Cd2Mn2SeTe3 (P3m1)

The starting structure is that of MnTe (P6_3/mmc), with 1/4 of the Te replaced by Se and 1/2 of the Mn replaced by Cd in one ordered arrangement.

Method
VASP relaxed the cell in PBE, with PBE PAW potentials (Mn_pv, Se, Cd, Te), a 500 eV cutoff, Gaussian smearing of 0.1 eV. A copy was also relaxed with the machine-learned potential SevenNet-l3i5 and r2SCAN (GPAW).

Computing times, on virtual CPUs of a shared server
Method | k-points | One run
PBE (VASP) | 10×10×3 | not given
r2SCAN (GPAW) | 10×10×3 | 5.7 min on 8 CPUs
SevenNet-l3i5 | n/a | under 1 s on 1 CPU
One run is the wall time to compute the 8-atom cell from scratch, at fixed geometry with those k-points, plus any analysis of its bands, orbitals and charges, which differs between methods.

The formation energy's elemental references include antiferromagnetic fcc Mn. The spins were started parallel, and another order may lie lower.

Structure
data_Cd2Mn2SeTe3
_symmetry_space_group_name_H-M 'P3m1'
_symmetry_Int_Tables_number 156
_cell_length_a 4.156
_cell_length_b 4.156
_cell_length_c 13.674
_cell_angle_alpha 90
_cell_angle_beta 90
_cell_angle_gamma 120
loop_
_atom_site_label
_atom_site_fract_x
_atom_site_fract_y
_atom_site_fract_z
Mn1 0.3333 0.6667 0.2616
Mn2 0.3333 0.6667 0.7465
Se1 0 0 0.3647
Cd1 0.3333 0.6667 0.0046
Cd2 0.3333 0.6667 0.49
Te1 0.6667 0.3333 0.1404
Te2 0.6667 0.3333 0.6281
Te3 0 0 0.864

Properties
Property | Method and value
Formation energy (eV/atom) | PBE gives −0.206, SevenNet-l3i5 gives −0.257
Spin moment per atom (μB) | PBE gives 1.22, r2SCAN gives 1.25
Volume per atom (Å³) | PBE gives 25.57, SevenNet-l3i5 gives 25.42, r2SCAN gives 25.46
Bulk modulus (GPa) | SevenNet-l3i5 gives 48

It has no band gap in PBE, and the states at the Fermi level are mainly Mn d and Te p.

Stability
At 0 K, SevenNet-l3i5 finds no imaginary vibration in a supercell of 32 atoms.